Hf2Si4C3Ge3 (P3m1)

Hf2Si4C3Ge3 was modelled from Sn2Si4C3Ge3 (P3m1; itself made from SiGe by substitution) by replacing Sn by Hf.

The geometry is from PBEsol (GPAW, 550 eV cutoff) under symmetry constraints. Values from the machine-learned potential PET-OMAD-S follow a separate relaxation.

Computing times, on virtual CPUs of a shared server
Method | k-points | One run
PBEsol (GPAW) | 11×11×2 | 4 min on 2 CPUs
PET-OMAD-S | n/a | under 1 s on 1 CPU
One run is the wall time to compute the 12-atom cell from scratch, at fixed geometry with those k-points, plus any analysis of its bands, orbitals and charges, which differs between methods.

The density of states is a broadened average over interpolated bands, and can be 20% or more from the value at the Fermi level itself. The formation energy's elemental references include diamond-cubic C.

Method | Formation energy (eV/atom) | Volume per atom (Å³) | Bulk modulus (GPa) | Density of states within 0.4 eV of E_F (states/eV per atom)
PBEsol | 0.083 | 17.29 | n/a | 0.14
PET-OMAD-S | 0.061 | 17.21 | 109 | n/a

It has no band gap in PBEsol.

At 0 K, PET-OMAD-S finds no imaginary vibration in a supercell of 48 atoms. In PBEsol it is unstable against its elements.

data_Hf2Si4C3Ge3
_symmetry_space_group_name_H-M 'P3m1'
_symmetry_Int_Tables_number 156
_cell_length_a 3.719
_cell_length_b 3.719
_cell_length_c 17.322
_cell_angle_alpha 90
_cell_angle_beta 90
_cell_angle_gamma 120
loop_
_atom_site_label
_atom_site_fract_x
_atom_site_fract_y
_atom_site_fract_z
C1 0 0 0.816
C2 0.3333 0.6667 0.6881
C3 0 0 0.1649
Si1 0 0 0.3827
Si2 0.3333 0.6667 0.5796
Si3 0 0 0.0535
Si4 0.3333 0.6667 0.1912
Ge1 0.3333 0.6667 0.993
Ge2 0 0 0.5211
Ge3 0.3333 0.6667 0.3312
Hf1 0 0 0.6947
Hf2 0.3333 0.6667 0.834